Relaxed structures: RhCo

The amount of Pd in RhCo was varied, by putting it in place of one Co atom in cells of 36, 24 and 16 atoms. In each cell the atoms and the lattice relaxed.

Pd substituting for Co in RhCo (P-6m2), 8.33% Pd, spin-polarized, relaxed in PBE (Quantum ESPRESSO):
{"group": "R32", "cell": {"a": 9.233, "c": 12.71}, "sites": [["Co", "6c", 0, 0, 0.3349], ["Co", "9d", 0, 0.5006, 0], ["Co", "18f", 0.0034, 0.5001, 0.3327], ["Pd", "3a", 0, 0, 0], ["Rh", "9e", 0, 0.1663, 0.5], ["Rh", "9e", 0, 0.6662, 0.5], ["Rh", "18f", 0, 0.1682, 0.1713]]}

Pd substituting for Co in RhCo (P-6m2), 12.5% Pd, spin-polarized, relaxed in PBE (Quantum ESPRESSO):
{"group": "Fmm2", "cell": {"a": 8.505, "b": 10.683, "c": 9.243}, "sites": [["Co", "4a", 0, 0, 0.5011], ["Co", "8c", 0, 0.126, 0.747], ["Co", "8c", 0, 0.1292, 0.251], ["Co", "8c", 0, 0.2481, 0.5017], ["Pd", "4a", 0, 0, 0.999], ["Rh", "8b", 0.25, 0.25, 0.3341], ["Rh", "8d", 0.2416, 0, 0.3314], ["Rh", "16e", 0.2441, 0.1263, 0.5841]]}
